Relaxed structures: CuGaS2

One point defect at a time was put into CuGaS2: Cu vacancy; Cu interstitial; Ga interstitial. The perfect cell has 32 atoms. Its lattice was held, and the atoms relaxed.

A neutral Cu vacancy in CuGaS2 (I-42d), 32-atom cell, relaxed in r2SCAN (VASP):
{"group": "I-4", "cell": {"a": 7.524, "c": 21.021}, "sites": [["Cu", "2a", 0, 0, 0], ["Cu", "2c", 0, 0.5, 0.25], ["Cu", "2d", 0, 0.5, 0.75], ["Cu", "8g", 0.2449, 0.2496, 0.6234], ["Ga", "4e", 0, 0, 0.25], ["Ga", "4f", 0, 0.5, 0.5036], ["Ga", "8g", 0.2452, 0.7487, 0.6228], ["S", "8g", 0.0009, 0.75, 0.8128], ["S", "8g", 0.001, 0.2502, 0.3128], ["S", "8g", 0.0012, 0.2513, 0.0624], ["S", "8g", 0.0017, 0.7563, 0.5602]]}

A neutral Cu interstitial in CuGaS2 (I-42d), 32-atom cell, relaxed in r2SCAN (VASP):
33
Lattice="5.3204 5.3204 0 -5.3204 5.3204 0 0 5.3204 10.5105" pbc="T T T"
Cu 0 10.641 0.01
Ga -2.66 7.981 0.169
S -1.324 3.982 1.291
S 1.324 6.659 1.291
S -4.035 6.59 1.407
S -1.285 9.371 1.407
Cu -0.032 2.656 2.635
Ga -2.667 5.265 2.636
Ga 2.667 5.376 2.636
Cu 0.032 7.984 2.635
S 1.301 4.026 3.891
S -1.301 6.615 3.891
S 3.966 6.692 3.982
S 1.354 9.269 3.982
Cu -2.66 7.981 5.052
Ga 0 10.641 5.199
Ga 0 5.32 5.252
Cu 2.66 7.981 5.322
S -1.378 9.217 6.478
S 1.378 12.064 6.478
S 1.339 6.616 6.58
S 3.982 9.345 6.58
Ga -0.029 7.897 7.881
Cu -2.603 10.636 7.88
Cu 0 10.641 7.879
Cu 2.603 10.646 7.88
Ga 0.029 13.384 7.881
S -1.363 6.608 9.211
S 1.319 9.227 9.203
S -3.957 9.353 9.211
S -1.319 12.054 9.203
Ga -2.66 7.981 10.505
Cu 0 10.641 10.495

A neutral Ga interstitial in CuGaS2 (I-42d), 32-atom cell, relaxed in r2SCAN (VASP):
33
Lattice="5.3204 5.3204 0 -5.3204 5.3204 0 0 5.3204 10.5105" pbc="T T T"
Cu -0.028 10.624 0.061
Cu -0.265 5.311 0.178
Ga -2.756 7.879 0.159
S -1.378 9.291 1.314
S -1.436 3.841 1.367
S 1.243 6.601 1.413
S -4.078 6.577 1.458
Ga 2.625 5.288 2.634
Cu -0.082 7.969 2.629
Cu -0.054 2.636 2.697
Ga -2.699 5.225 2.66
S 1.376 3.899 3.921
S -1.289 6.533 3.897
S 3.979 6.564 3.939
S 1.321 9.184 3.925
Ga 0.071 5.239 5.203
Cu -2.484 7.982 5.168
Cu 2.723 7.956 5.213
Ga 0.043 10.57 5.175
S 1.39 11.989 6.292
S 1.419 6.592 6.459
S 4.091 9.208 6.512
S -1.26 9.297 6.558
Cu 3.113 11.014 7.338
Ga 0.106 7.904 7.759
Cu -2.617 10.617 7.819
Ga 0.062 13.279 8.019
Ga 1.409 11.457 9.034
S -1.156 6.638 9.13
S -3.974 9.494 9.211
S 1.184 9.148 9.34
S -1.523 11.962 9.28
Ga 2.556 13.263 10.413

A neutral Ga interstitial in CuGaS2 (I-42d), 32-atom cell, relaxed in PBEsol (GPAW):
33
Lattice="5.3098 5.3098 0 -5.3098 5.3098 0 0 5.3098 10.5512" pbc="T T T"
Cu 5.261 5.294 0.059
Cu -0.231 5.267 0.158
Ga -2.732 7.831 0.156
S -1.338 9.256 1.319
S -1.382 3.841 1.398
S 1.225 6.584 1.382
S -4.103 6.551 1.458
Ga 2.617 5.268 2.631
Cu -0.065 7.937 2.629
Cu -0.034 2.623 2.722
Ga -2.695 5.217 2.679
S 1.395 3.846 3.948
S -1.281 6.553 3.916
S 3.962 6.581 3.945
S 1.315 9.132 3.944
Ga 0.079 5.223 5.221
Cu -2.483 7.919 5.226
Cu 2.716 7.941 5.233
Ga 0.014 10.532 5.192
S 1.316 12.009 6.347
S 1.458 6.569 6.485
S 4.021 9.224 6.535
S -1.297 9.259 6.59
Cu 3.11 11.084 7.299
Ga 0.104 7.868 7.79
Cu -2.597 10.598 7.844
Ga 0.038 13.318 8.06
Ga 1.427 11.454 9.051
S -1.193 6.594 9.173
S -3.954 9.531 9.253
S -1.473 11.892 9.298
S 1.172 9.11 9.402
Ga 2.566 13.275 10.477
